Relaxed structures from a DFT study of N on Se's site in As2Se3 (P21/c)

They can include metastable forms and reference structures, such as a clean host or a free molecule. Learned potentials proposed many of the starting structures, and made any amorphous part.

A periodic cell (As48NSe71, charge -1), relaxed in r2SCAN+rVV10:
120
Lattice="0.1042 9.9959 12.0943 -0.1042 9.9959 -12.0943 -12.9675 9.9959 -0.0064" pbc="T T T"
Se -2.503 12.072 -10.577
Se -6.477 15.887 -10.276
As -11.414 18.012 -9.315
As -3.885 13.121 -8.837
Se -0.208 10.93 -7.889
Se -4.472 10.975 -7.887
Se -12.79 17.007 -7.554
Se -8.468 17 -7.543
Se -6.689 13.814 -7.212
Se -2.346 13.881 -7.116
As -6.006 11.77 -6.166
As -10.342 21.751 -6.176
As -1.686 11.794 -6.145
As -11.389 18.24 -5.956
As -2.726 8.246 -5.939
As -7.047 18.221 -5.941
Se -2.067 6.204 -4.877
Se -10.733 16.198 -4.89
Se -6.411 16.193 -4.862
N -2.234 16.691 -4.832
Se -8.961 12.985 -4.57
Se -4.631 13.001 -4.551
Se -0.284 13.012 -4.551
Se -8.943 22.962 -4.568
Se -4.332 19.154 -4.252
Se -4.232 9.1 -4.214
Se -12.89 19.097 -4.224
Se -8.575 19.099 -4.232
As -0.951 16.83 -3.624
As -4.813 6.986 -3.202
As -0.501 6.986 -3.202
As -9.15 16.984 -3.227
As -4.792 17.034 -3.243
As -10.377 11.975 -2.85
As -6.031 11.967 -2.837
As -1.701 11.995 -2.841
As -10.348 21.958 -2.837
As -5.997 21.956 -2.835
Se -10.935 24.084 -1.857
Se -2.287 4.108 -1.843
Se -10.947 14.096 -1.848
Se -6.623 14.085 -1.841
Se -2.292 14.111 -1.84
Se -6.217 7.996 -1.476
Se -1.913 7.995 -1.476
Se -10.556 17.991 -1.491
Se -6.226 17.981 -1.495
Se -1.992 17.988 -1.55
Se -0.16 1.198 -1.178
Se -8.808 11.19 -1.179
Se -4.457 11.193 -1.166
Se -0.147 11.196 -1.163
Se -8.767 21.187 -1.172
Se -4.422 21.202 -1.155
As -3.798 3.274 -0.108
As -12.469 13.243 -0.134
As -8.136 13.234 -0.126
As -3.802 13.249 -0.127
As -12.44 23.242 -0.13
As -8.109 23.24 -0.13
As -0.593 16.758 -0.017
As -4.836 6.757 0.132
As -0.524 6.764 0.131
As -9.165 16.758 0.113
As -4.826 16.781 0.108
As -9.19 26.742 0.1
Se -12.876 28.771 1.099
Se -8.521 8.793 1.158
Se -4.179 8.785 1.215
Se -12.827 18.797 1.187
Se -8.519 18.799 1.179
Se -4.214 18.819 1.197
Se -11.081 12.019 1.477
Se -6.742 12.005 1.476
Se -2.411 12.018 1.475
Se -11.052 22.009 1.473
Se -6.716 22.022 1.484
Se -2.023 5.898 1.848
Se -10.679 15.899 1.83
Se -6.35 15.911 1.832
Se -2.061 15.898 1.787
Se -10.702 25.885 1.815
As -6.952 8.003 2.829
As -6.932 18.021 2.841
As -2.609 18.009 2.815
As -2.629 7.985 2.909
As -11.264 18.004 2.862
As -12.47 13.046 3.207
As -8.143 13.018 3.205
As -3.815 13.026 3.204
As -12.469 23.016 3.194
As -8.14 23.023 3.204
Se -8.729 10.897 4.198
Se -4.39 10.902 4.201
Se -0.065 10.898 4.203
Se -8.723 20.904 4.203
Se -4.014 6.947 4.604
Se -12.661 17.002 4.585
Se -8.333 17.003 4.57
Se -4.013 17.008 4.561
Se -10.884 13.809 4.871
Se -6.57 13.797 4.874
Se -2.238 13.79 4.876
Se -10.896 23.804 4.86
As -5.902 11.744 5.921
As -1.58 11.734 5.927
As -10.247 21.755 5.915
As -6.948 18.24 6.171
As -11.272 18.26 6.19
As -2.558 8.119 6.255
Se -10.561 16.189 7.193
Se -6.276 16.195 7.223
Se -4.513 12.988 7.52
Se -0.208 12.999 7.523
Se -12.74 19.042 7.91
Se -8.455 19.087 7.894
As -9.041 16.958 8.885
As -1.619 11.977 9.242
Se -6.492 14.088 10.243
Se -10.501 17.936 10.585

A periodic cell (As48NSe71, charge +1), relaxed in r2SCAN+rVV10:
120
Lattice="0.1042 9.9959 12.0943 -0.1042 9.9959 -12.0943 -12.9675 9.9959 -0.0064" pbc="T T T"
Se -2.501 12.061 -10.589
Se -6.473 15.888 -10.276
As -11.387 18 -9.277
As -3.89 13.099 -8.852
Se -0.206 10.914 -7.879
Se -4.466 10.966 -7.878
Se -12.778 16.986 -7.536
Se -8.442 16.969 -7.513
Se -6.685 13.821 -7.22
Se -2.335 13.875 -7.145
As -6 11.783 -6.166
As -10.345 21.754 -6.179
As -1.688 11.797 -6.147
As -6.996 18.221 -5.964
As -2.714 8.283 -5.901
As -11.38 18.229 -5.942
Se -2.081 6.211 -4.882
Se -10.726 16.168 -4.905
Se -6.131 16.236 -4.9
Se -8.937 12.965 -4.586
Se -4.614 13.008 -4.557
Se -0.29 13.04 -4.566
Se -8.957 22.995 -4.579
N -2.783 16.979 -4.513
Se -4.446 19.476 -4.411
Se -4.245 9.11 -4.195
Se -8.514 19.04 -4.217
Se -12.864 19.077 -4.197
As -1.161 16.883 -3.531
As -4.38 17.234 -3.501
As -9.128 16.918 -3.26
As -4.839 6.987 -3.205
As -0.517 6.966 -3.201
As -10.339 11.953 -2.86
As -1.713 12.026 -2.862
As -10.364 21.98 -2.861
As -6.022 11.987 -2.845
As -6.018 22.041 -2.848
Se -10.939 14.067 -1.854
Se -2.272 4.125 -1.838
Se -6.637 14.09 -1.838
Se -2.291 14.128 -1.82
Se -10.943 24.086 -1.845
Se -6.243 7.997 -1.48
Se -1.935 7.985 -1.487
Se -10.541 17.88 -1.49
Se -1.923 17.975 -1.469
Se -0.161 1.185 -1.196
Se -8.78 11.152 -1.192
Se -4.447 11.205 -1.178
Se -0.162 11.202 -1.191
Se -8.789 21.21 -1.187
Se -4.435 21.234 -1.193
Se -6.671 18.201 -0.845
As -3.785 3.278 -0.113
As -12.467 13.216 -0.136
As -8.126 13.191 -0.128
As -3.821 13.25 -0.117
As -12.44 23.222 -0.124
As -8.127 23.245 -0.112
As -0.572 6.736 0.117
As -4.851 6.76 0.12
As -9.266 16.52 0.072
As -0.494 16.701 0.059
As -9.185 26.732 0.1
As -4.872 16.816 0.186
Se -8.171 18.594 0.962
Se -12.863 18.802 1.122
Se -12.848 28.759 1.119
Se -8.543 8.783 1.173
Se -4.21 8.811 1.183
Se -4.12 18.843 1.241
Se -11.081 11.985 1.468
Se -6.725 11.982 1.478
Se -2.417 12.024 1.477
Se -11.043 21.98 1.462
Se -6.712 21.992 1.46
Se -2.054 15.878 1.78
Se -10.696 25.882 1.824
Se -2.051 5.924 1.868
Se -10.704 15.903 1.886
Se -6.144 15.795 1.965
As -6.964 7.995 2.834
As -2.514 17.999 2.846
As -11.343 18.054 2.817
As -2.646 8.048 2.859
As -6.659 17.898 2.972
As -12.472 13.015 3.193
As -8.162 12.993 3.179
As -3.806 13.032 3.211
As -12.438 23.01 3.185
As -8.123 22.998 3.194
Se -8.725 10.89 4.21
Se -4.426 10.933 4.22
Se -0.068 10.905 4.196
Se -8.683 20.875 4.185
Se -8.291 17.055 4.537
Se -4.034 7.012 4.588
Se -12.697 17.037 4.551
Se -3.979 17.018 4.575
Se -10.884 13.802 4.846
Se -6.621 13.846 4.843
Se -10.852 23.781 4.844
Se -2.216 13.807 4.863
As -5.942 11.82 5.924
As -1.571 11.762 5.921
As -10.223 21.73 5.898
As -2.729 8.306 6.205
As -11.334 18.242 6.196
As -6.95 18.306 6.216
Se -10.62 16.181 7.179
Se -6.298 16.223 7.197
Se -0.177 12.996 7.516
Se -4.55 13.092 7.508
Se 0.026 8.981 7.855
Se -8.501 19.092 7.907
As -9.08 16.948 8.871
As -1.611 12.005 9.231
Se -6.521 14.134 10.273
Se -10.508 17.925 10.592

A periodic cell (As48NSe71, charge -1), relaxed in r2SCAN+rVV10:
120
Lattice="0.1042 9.9959 12.0943 -0.1042 9.9959 -12.0943 -12.9675 9.9959 -0.0064" pbc="T T T"
Se -2.507 12.079 -10.577
Se -6.487 15.885 -10.273
As -11.426 18.014 -9.317
As -3.887 13.118 -8.831
Se -0.22 10.931 -7.885
Se -4.478 10.971 -7.885
Se -4.143 16.941 -7.492
Se -12.799 17.014 -7.549
Se -8.48 17.003 -7.533
Se -6.682 13.816 -7.213
Se -2.338 13.88 -7.119
As -6.008 11.769 -6.162
As -10.347 21.746 -6.17
As -1.696 11.791 -6.138
As -11.395 18.247 -5.956
As -2.744 8.254 -5.938
As -7.055 18.236 -5.944
Se -2.099 6.211 -4.868
Se -10.753 16.204 -4.883
Se -6.435 16.202 -4.857
N -2.298 16.7 -4.809
Se -8.959 12.984 -4.573
Se -4.631 13.003 -4.553
Se -0.287 13.014 -4.554
Se -8.942 22.964 -4.572
Se -4.359 19.178 -4.254
Se -4.249 9.105 -4.21
Se -12.892 19.102 -4.218
Se -8.582 19.103 -4.228
As -0.989 16.829 -3.622
As -4.801 17.05 -3.255
As -4.845 6.993 -3.205
As -0.521 6.994 -3.205
As -9.165 16.993 -3.225
As -10.373 11.982 -2.848
As -6.03 11.972 -2.835
As -1.701 11.997 -2.84
As -10.347 21.963 -2.837
As -5.999 21.963 -2.833
Se -10.96 14.099 -1.851
Se -10.947 24.083 -1.853
Se -2.297 4.114 -1.844
Se -6.63 14.089 -1.843
Se -2.305 14.11 -1.843
Se -6.241 8.003 -1.474
Se -1.926 8 -1.473
Se -10.571 17.994 -1.486
Se -6.234 17.988 -1.494
Se -2.005 17.993 -1.544
Se -0.15 1.2 -1.184
Se -8.795 11.198 -1.185
Se -4.448 11.199 -1.171
Se -0.14 11.201 -1.167
Se -8.759 21.194 -1.178
Se -4.414 21.212 -1.162
As -3.802 3.283 -0.103
As -12.476 13.247 -0.13
As -8.14 13.243 -0.121
As -3.809 13.256 -0.12
As -12.449 23.247 -0.122
As -8.119 23.246 -0.12
As -0.606 16.754 -0.019
As -4.857 6.754 0.123
As -0.535 6.762 0.128
As -9.179 16.755 0.112
As -4.835 16.777 0.1
As -9.199 26.744 0.09
Se -12.901 28.768 1.105
Se -8.54 8.795 1.158
Se -4.214 8.786 1.209
Se -12.856 18.798 1.191
Se -8.541 18.799 1.178
Se -4.235 18.816 1.197
Se -11.084 12.019 1.475
Se -6.742 12.005 1.47
Se -2.414 12.014 1.47
Se -11.055 22.007 1.471
Se -6.719 22.022 1.482
Se -2.04 5.898 1.843
Se -10.689 15.888 1.831
Se -6.356 15.907 1.828
Se -2.07 15.893 1.786
Se -10.701 25.89 1.815
As -6.968 8 2.83
As -6.956 18.011 2.837
As -2.63 17.999 2.812
As -2.661 7.984 2.899
As -11.289 17.994 2.857
As -12.471 13.042 3.211
As -8.14 13.015 3.204
As -3.814 13.022 3.204
As -12.468 23.012 3.198
As -8.137 23.018 3.21
Se -8.735 10.899 4.199
Se -4.403 10.904 4.2
Se -0.078 10.898 4.203
Se -8.735 20.902 4.203
Se -12.684 17.001 4.59
Se -8.359 17.003 4.57
Se -4.031 17.01 4.569
Se -10.873 13.804 4.866
Se -6.56 13.795 4.865
Se -2.231 13.783 4.871
Se -10.887 23.799 4.857
As -5.909 11.744 5.927
As -1.588 11.728 5.934
As -10.252 21.75 5.922
As -6.971 18.247 6.166
As -11.295 18.261 6.194
As -2.59 8.123 6.257
Se -10.604 16.186 7.205
Se -6.32 16.202 7.229
Se -4.516 12.991 7.519
Se -0.208 12.995 7.52
Se -12.774 19.037 7.91
Se -8.464 19.091 7.903
As -9.072 16.964 8.88
As -1.619 11.985 9.246
Se -6.507 14.088 10.248
Se -10.534 17.929 10.587

A periodic cell (As48NSe71, charge +1), relaxed in r2SCAN+rVV10:
120
Lattice="0.1042 9.9959 12.0943 -0.1042 9.9959 -12.0943 -12.9675 9.9959 -0.0064" pbc="T T T"
Se -2.514 12.058 -10.595
Se -6.403 15.903 -10.246
As -11.401 18.027 -9.315
As -3.91 13.098 -8.862
Se -0.223 10.93 -7.896
Se -4.492 10.964 -7.893
Se -12.815 17.047 -7.578
Se -8.437 17.051 -7.557
Se -6.702 13.798 -7.249
Se -2.354 13.861 -7.153
As -6.021 11.768 -6.173
As -10.347 21.784 -6.183
As -1.692 11.787 -6.144
As -2.773 8.295 -5.957
As -11.399 18.282 -6.012
As -7.048 18.249 -5.948
Se -10.758 16.217 -4.966
Se -2.122 6.237 -4.919
Se -6.496 16.167 -4.896
Se -8.98 12.985 -4.593
Se -4.65 13.012 -4.57
Se -0.286 13.036 -4.577
N -2.556 17.55 -4.601
Se -8.925 22.964 -4.581
Se -12.881 19.125 -4.271
Se -4.265 9.134 -4.216
Se -8.562 19.097 -4.237
Se -3.913 18.739 -3.978
As -1.027 17.187 -3.518
As -0.506 7.006 -3.289
As -9.181 16.954 -3.303
As -4.82 7.007 -3.212
As -5.041 16.799 -3.103
As -10.388 12.004 -2.85
As -6.049 11.985 -2.853
As -1.692 12.017 -2.865
As -10.335 21.951 -2.855
As -5.992 21.968 -2.862
Se -2.315 4.126 -1.869
Se -2.281 14.13 -1.868
Se -10.909 24.07 -1.859
Se -10.963 14.121 -1.844
Se -6.687 14.088 -1.848
Se -10.587 17.979 -1.56
Se -6.255 7.994 -1.494
Se -1.854 8.015 -1.514
Se -2.01 17.993 -1.458
Se -6.354 18.005 -1.447
Se -0.157 1.225 -1.198
Se -8.816 11.194 -1.189
Se -4.459 11.229 -1.196
Se -0.128 11.21 -1.201
Se -8.748 21.166 -1.193
Se -4.414 21.196 -1.195
As -3.798 13.282 -0.154
As -3.802 3.264 -0.127
As -8.168 13.225 -0.111
As -12.494 13.26 -0.132
As -12.433 23.246 -0.145
As -8.11 23.215 -0.136
As -0.41 6.765 0.004
As -9.232 16.705 0.003
As -4.847 6.746 0.078
As -0.536 16.718 0.055
As -9.158 26.71 0.128
As -4.931 16.788 0.156
Se -4.19 8.803 1.115
Se -12.665 18.808 1.098
Se -12.871 28.775 1.099
Se -8.505 8.787 1.157
Se -4.283 18.838 1.189
Se -2.407 12.041 1.439
Se -8.943 18.751 1.375
Se -11.106 12.014 1.464
Se -6.741 12.011 1.463
Se -11.047 22.013 1.461
Se -6.722 21.969 1.461
Se -1.924 5.907 1.707
Se -10.704 15.772 1.741
Se -2.092 15.917 1.786
Se -10.68 25.889 1.847
Se -6.488 15.942 1.854
As -2.528 8.021 2.66
As -11.052 17.974 2.664
As -6.907 8.034 2.811
As -2.655 18.038 2.797
As -7.053 18.012 2.908
As -12.491 13.038 3.199
As -8.139 13.019 3.196
As -3.815 13.045 3.168
As -12.473 23.019 3.174
As -8.15 22.978 3.173
Se -8.746 10.91 4.19
Se -4.378 10.924 4.165
Se -0.101 10.911 4.178
Se -8.743 20.874 4.21
Se -3.755 6.998 4.5
Se -4.075 17.058 4.536
Se -8.362 16.985 4.643
Se -10.878 13.833 4.826
Se -2.233 13.834 4.824
Se -10.879 23.798 4.827
Se -6.556 13.792 4.857
Se -0.139 6.868 5.161
As -2.083 8.243 5.757
As -5.889 11.744 5.891
As -1.599 11.791 5.904
As -10.288 21.755 5.912
As -6.96 18.277 6.215
As -11.364 18.23 6.261
Se -6.288 16.209 7.22
Se -10.623 16.179 7.281
Se -4.501 12.983 7.493
Se -0.209 13.046 7.494
Se -8.487 19.096 7.92
Se -12.621 19.22 8.067
As -9.029 16.953 8.905
As -1.61 12.014 9.214
Se -6.508 14.077 10.229
Se -10.485 17.9 10.629

A periodic cell (As24NSe35, charge +1), relaxed in r2SCAN+rVV10:
60
Lattice="0 9.9959 0 0.1042 0 12.0943 12.9675 0 0.0064" pbc="T T T"
As 3.769 6.675 0.118
As 12.405 6.728 0.131
As 8.139 6.693 0.213
Se 0.079 8.805 1.133
Se 4.438 8.731 1.165
Se 8.732 8.75 1.305
Se 1.925 1.968 1.464
Se 6.299 1.976 1.495
Se 10.6 2.077 1.504
Se 2.213 5.88 1.821
Se 6.599 5.853 1.907
Se 10.954 5.895 1.917
As 1.69 8.025 2.781
As 5.962 7.966 2.881
As 10.381 8.012 2.932
As 0.533 3.01 3.186
As 4.853 2.977 3.19
As 9.233 3.139 3.235
Se 4.259 0.853 4.18
Se 12.864 0.912 4.204
Se 8.668 0.995 4.201
Se 4.523 6.936 4.574
Se 0.305 7.016 4.55
Se 9.125 7.008 4.818
Se 2.105 3.766 4.86
Se 6.386 3.78 4.877
Se 10.802 3.929 4.924
As 2.757 1.71 5.899
As 7.1 1.745 5.91
As 11.404 1.852 5.929
As 1.837 8.089 6.073
As 5.921 8.169 6.185
As 10.223 8.638 6.222
Se 6.57 6.118 7.237
N 11.61 7.684 7.227
Se 2.256 6.083 7.27
Se 4.182 2.891 7.509
Se 8.476 2.971 7.526
Se 12.843 3.029 7.533
Se 12.978 8.93 7.671
Se 4.418 9.004 7.922
Se 8.659 9.074 7.987
As 12.143 6.868 8.84
As 3.868 6.867 8.91
As 8.165 6.866 8.883
As 2.8 1.892 9.246
As 11.395 2.016 9.212
As 7.107 1.938 9.265
Se 2.207 4.009 10.237
Se 10.802 4.117 10.235
Se 6.5 4.044 10.265
Se 2.458 7.884 10.621
Se 6.821 7.861 10.664
Se 11.016 7.982 10.651
Se 4.366 1.134 10.927
Se 8.694 1.183 10.943
Se 12.915 1.166 10.891
As 0.656 3.19 11.942
As 4.989 3.186 11.986
As 9.282 3.25 11.98

A periodic cell (As24NSe35, charge +1), relaxed in r2SCAN+rVV10:
60
Lattice="0 9.9959 0 0.1042 0 12.0943 12.9675 0 0.0064" pbc="T T T"
As 12.396 6.718 0.006
As 8.14 6.725 0.195
Se 0.271 8.745 1.049
Se 8.792 8.8 1.206
Se 4.029 8.674 1.34
Se 6.269 1.915 1.477
Se 1.903 1.962 1.455
Se 10.576 2.057 1.5
Se 2.272 5.677 1.641
Se 10.997 5.925 1.849
Se 6.555 5.914 1.874
As 1.944 7.879 2.547
As 5.946 8.003 2.861
As 10.403 8.055 2.859
As 4.835 2.943 3.173
As 0.505 2.994 3.164
As 9.173 3.099 3.21
Se 4.222 0.86 4.226
Se 12.863 0.925 4.228
Se 8.619 0.971 4.204
Se 4.633 7.027 4.627
Se 9.014 7.129 4.646
Se 2.104 3.812 4.789
Se 6.352 3.783 4.858
Se 10.708 3.888 4.916
Se 12.521 6.656 5.675
As 2.699 1.788 5.923
As 7.083 1.767 5.917
As 11.404 1.847 5.957
As 1.484 8.192 6.22
As 6.073 8.292 6.187
As 10.337 8.496 6.228
N 11.278 7.032 7.043
Se 2.505 6.184 7.157
Se 6.692 6.186 7.186
Se 4.147 2.956 7.516
Se 8.455 3.003 7.525
Se 12.8 3.106 7.53
Se 4.572 9.132 7.89
Se 8.801 9.071 8.002
Se 0.444 9.168 8.099
As 12.316 7.035 8.633
As 4.05 6.95 8.789
As 8.204 6.902 8.906
As 2.745 1.94 9.24
As 11.394 2.031 9.211
As 7.089 1.955 9.25
Se 2.175 4.054 10.243
Se 10.801 4.125 10.248
Se 6.479 4.051 10.266
Se 2.526 7.843 10.517
Se 11.059 7.993 10.535
Se 6.829 7.922 10.679
Se 4.312 1.147 10.917
Se 8.686 1.195 10.905
Se 12.906 1.178 10.897
As 0.629 3.205 11.938
As 4.988 3.171 11.984
As 9.286 3.252 11.964
As 3.905 6.597 12.049

A periodic cell (As24NSe35, charge +1), relaxed in HSE06:
60
Lattice="0 9.9959 0 0.1042 0 12.0943 12.9675 0 0.0064" pbc="T T T"
As 3.713 6.493 0.052
As 12.428 6.668 0.084
As 8.108 6.787 0.23
Se 4.808 8.526 0.955
Se 0.098 8.746 1.076
Se 8.81 8.822 1.268
Se 1.901 1.979 1.477
Se 6.262 1.991 1.49
Se 10.561 2.066 1.526
Se 10.89 5.912 1.808
Se 2.262 5.907 1.862
Se 6.832 5.758 1.978
As 1.627 8.038 2.778
As 10.418 8.022 2.868
As 6.29 7.835 2.97
As 0.529 3.013 3.191
As 4.836 2.982 3.195
As 9.21 3.103 3.263
Se 4.289 0.886 4.21
Se 12.878 0.941 4.223
Se 8.606 1.009 4.258
Se 0.301 7.037 4.526
Se 4.702 7.004 4.564
Se 8.999 7.032 4.586
Se 2.114 3.761 4.839
Se 6.349 3.84 4.864
Se 10.774 3.863 4.946
As 2.745 1.725 5.893
As 7.064 1.84 5.937
As 11.413 1.806 5.953
As 1.637 8.201 6.2
As 6.093 8.264 6.175
As 10.282 8.305 6.235
Se 2.374 6.142 7.147
Se 6.97 6.263 7.151
Se 4.12 2.928 7.514
Se 12.809 3.001 7.544
Se 8.44 3.069 7.539
N 10.305 6.984 7.585
Se 8.644 9.45 7.649
Se 13.013 8.879 7.879
Se 4.543 8.993 7.885
As 11.903 6.82 8.572
As 8.706 7.226 8.566
As 3.941 6.861 8.803
As 2.753 1.917 9.239
As 11.39 2.008 9.236
As 7.09 2.028 9.263
Se 2.159 4.004 10.258
Se 6.466 4.089 10.299
Se 10.83 4.089 10.301
Se 2.52 7.769 10.561
Se 11.139 7.909 10.621
Se 4.324 1.166 10.901
Se 8.664 1.224 10.906
Se 12.925 1.167 10.892
Se 6.426 8.141 11.271
As 0.633 3.177 11.957
As 4.975 3.183 11.978
As 9.291 3.243 11.988

A periodic cell (As24NSe35, charge -1), relaxed in HSE06:
60
Lattice="0 9.9959 0 0.1042 0 12.0943 12.9675 0 0.0064" pbc="T T T"
As 12.388 6.762 0.03
As 3.807 6.752 0.116
As 8.166 6.764 0.148
Se 0.111 8.767 1.129
Se 4.456 8.774 1.189
Se 8.759 8.781 1.252
Se 1.882 2.061 1.492
Se 6.236 2.053 1.497
Se 10.563 2.111 1.536
Se 2.275 5.917 1.806
Se 6.606 5.911 1.819
Se 10.929 5.929 1.811
As 1.664 8.005 2.806
As 6.028 7.992 2.847
As 10.342 7.988 2.894
As 4.843 3.039 3.222
As 0.51 3.074 3.219
As 9.206 3.139 3.277
Se 4.238 0.934 4.202
Se 8.625 1.007 4.219
Se 12.885 0.973 4.212
Se 0.316 7.029 4.567
Se 4.646 7.005 4.577
Se 9 6.963 4.613
Se 2.088 3.807 4.881
Se 6.381 3.8 4.905
Se 10.74 3.869 4.99
As 2.719 1.75 5.904
As 7.082 1.756 5.919
As 11.403 1.786 5.949
As 1.705 8.231 6.189
As 6.059 8.196 6.181
As 10.425 8.114 6.281
Se 2.414 6.179 7.198
Se 6.715 6.181 7.247
N 10.845 6.702 7.288
Se 4.117 2.907 7.536
Se 8.441 2.949 7.553
Se 12.782 2.987 7.557
Se 0.239 8.995 7.906
Se 4.54 9.047 7.878
Se 8.754 9.122 7.85
As 12.122 6.823 8.481
As 3.94 6.948 8.873
As 8.315 7.015 8.863
As 2.729 1.922 9.267
As 7.097 1.911 9.284
As 11.391 1.967 9.26
Se 2.149 4.033 10.245
Se 6.477 4.018 10.255
Se 10.8 4.068 10.267
Se 2.52 7.916 10.587
Se 6.892 7.928 10.618
Se 11.105 7.952 10.561
Se 4.293 1.172 10.938
Se 12.929 1.191 10.94
Se 8.671 1.193 10.962
As 0.619 3.242 11.949
As 4.956 3.221 11.958
As 9.284 3.26 11.979

A periodic cell (As24NSe35, net moment 1 μB), relaxed in HSE06:
60
Lattice="0 9.9959 0 0.1042 0 12.0943 12.9675 0 0.0064" pbc="T T T"
As 3.773 6.727 0.135
As 12.445 6.704 0.091
As 8.13 6.694 0.151
Se 0.094 8.763 1.121
Se 8.827 8.722 1.186
Se 4.413 8.768 1.18
Se 1.903 2.029 1.489
Se 6.253 2.023 1.482
Se 10.583 2.071 1.525
Se 2.227 5.918 1.825
Se 6.576 5.916 1.841
Se 10.967 5.888 1.839
As 1.65 8.025 2.811
As 5.992 8.014 2.832
As 10.381 7.976 2.871
As 4.859 3.012 3.204
As 0.532 3.054 3.21
As 9.215 3.1 3.254
Se 4.264 0.916 4.21
Se 8.637 0.982 4.219
Se 12.906 0.961 4.218
Se 4.615 7.026 4.566
Se 9.023 6.983 4.616
Se 0.292 7.054 4.58
Se 2.112 3.803 4.864
Se 6.403 3.79 4.877
Se 10.757 3.858 4.95
As 2.746 1.759 5.905
As 7.093 1.76 5.912
As 11.417 1.795 5.938
As 1.702 8.245 6.18
As 6.007 8.2 6.185
As 10.38 8.205 6.243
Se 2.316 6.194 7.233
Se 6.664 6.166 7.222
N 10.761 6.871 7.445
Se 4.142 2.925 7.528
Se 8.459 2.951 7.539
Se 12.799 2.999 7.536
Se 4.502 9.029 7.894
Se 0.201 9.124 7.855
Se 8.789 9.052 7.898
As 12.16 7.011 8.522
As 3.894 6.928 8.883
As 8.226 6.921 8.887
As 2.756 1.932 9.249
As 11.411 1.979 9.24
As 7.108 1.917 9.266
Se 2.174 4.026 10.258
Se 6.495 4.012 10.256
Se 10.816 4.059 10.267
Se 2.496 7.896 10.606
Se 6.852 7.892 10.634
Se 11.085 7.862 10.598
Se 4.317 1.163 10.911
Se 8.685 1.171 10.931
Se 12.953 1.182 10.911
As 0.64 3.214 11.953
As 4.97 3.198 11.956
As 9.306 3.222 11.971

A periodic cell (As24NSe35, charge +1), relaxed in DD-RSH-CAM:
60
Lattice="0 9.9959 0 0.1042 0 12.0943 12.9675 0 0.0064" pbc="T T T"
As 3.715 6.493 0.053
As 12.426 6.669 0.082
As 8.11 6.788 0.233
Se 4.81 8.526 0.955
Se 0.098 8.747 1.075
Se 8.81 8.822 1.272
Se 1.9 1.976 1.476
Se 6.261 1.989 1.49
Se 10.559 2.064 1.524
Se 10.892 5.913 1.808
Se 2.263 5.909 1.862
Se 6.835 5.759 1.98
As 1.624 8.038 2.777
As 10.42 8.022 2.87
As 6.289 7.835 2.971
As 0.53 3.013 3.19
As 4.836 2.982 3.195
As 9.211 3.104 3.261
Se 4.288 0.888 4.209
Se 12.879 0.942 4.222
Se 8.604 1.011 4.258
Se 0.302 7.035 4.525
Se 4.702 7.003 4.565
Se 9.005 7.029 4.591
Se 2.115 3.762 4.837
Se 6.348 3.841 4.863
Se 10.775 3.862 4.944
As 2.745 1.727 5.892
As 7.064 1.842 5.936
As 11.413 1.807 5.952
As 1.634 8.198 6.202
As 6.093 8.261 6.176
As 10.284 8.302 6.242
Se 2.374 6.141 7.147
Se 6.974 6.263 7.153
Se 4.118 2.93 7.513
Se 12.808 3.002 7.543
Se 8.439 3.071 7.539
N 10.302 6.984 7.585
Se 8.643 9.453 7.648
Se 13.011 8.876 7.881
Se 4.545 8.991 7.885
As 11.892 6.822 8.572
As 8.71 7.23 8.564
As 3.94 6.86 8.803
As 2.755 1.916 9.238
As 11.391 2.009 9.235
As 7.091 2.028 9.262
Se 2.158 4.002 10.258
Se 6.465 4.088 10.298
Se 10.83 4.088 10.302
Se 2.522 7.768 10.562
Se 11.136 7.913 10.621
Se 4.326 1.165 10.898
Se 8.665 1.224 10.905
Se 12.925 1.166 10.89
Se 6.428 8.143 11.274
As 0.633 3.174 11.956
As 4.975 3.181 11.977
As 9.291 3.242 11.987

A periodic cell (As24NSe35, charge -1), relaxed in DD-RSH-CAM:
60
Lattice="0 9.9959 0 0.1042 0 12.0943 12.9675 0 0.0064" pbc="T T T"
As 12.388 6.764 0.029
As 3.807 6.754 0.117
As 8.166 6.766 0.15
Se 0.11 8.767 1.129
Se 4.455 8.774 1.19
Se 8.759 8.781 1.256
Se 1.881 2.06 1.491
Se 6.234 2.052 1.496
Se 10.562 2.111 1.535
Se 2.275 5.92 1.806
Se 6.606 5.914 1.819
Se 10.93 5.931 1.81
As 1.662 8.006 2.806
As 6.026 7.992 2.848
As 10.342 7.988 2.897
As 4.844 3.039 3.221
As 0.511 3.073 3.218
As 9.207 3.139 3.276
Se 4.237 0.935 4.202
Se 8.625 1.009 4.219
Se 12.884 0.974 4.212
Se 0.317 7.027 4.567
Se 4.648 7.002 4.578
Se 9.005 6.961 4.617
Se 2.088 3.808 4.88
Se 6.381 3.801 4.904
Se 10.741 3.87 4.988
As 2.719 1.753 5.903
As 7.082 1.758 5.918
As 11.402 1.788 5.947
As 1.704 8.226 6.19
As 6.06 8.194 6.183
As 10.428 8.112 6.287
Se 2.414 6.177 7.2
Se 6.716 6.18 7.249
N 10.843 6.702 7.287
Se 4.116 2.908 7.536
Se 8.44 2.95 7.552
Se 12.78 2.988 7.556
Se 8.755 9.12 7.848
Se 0.237 8.992 7.906
Se 4.54 9.045 7.878
As 12.116 6.826 8.478
As 3.938 6.948 8.873
As 8.314 7.015 8.864
As 2.731 1.922 9.266
As 7.098 1.91 9.283
As 11.392 1.968 9.26
Se 2.149 4.031 10.245
Se 6.477 4.016 10.254
Se 10.8 4.067 10.267
Se 2.522 7.918 10.588
Se 6.894 7.929 10.618
Se 11.107 7.954 10.559
Se 4.293 1.171 10.937
Se 12.929 1.19 10.939
Se 8.671 1.192 10.961
As 0.619 3.24 11.948
As 4.956 3.219 11.957
As 9.284 3.258 11.977
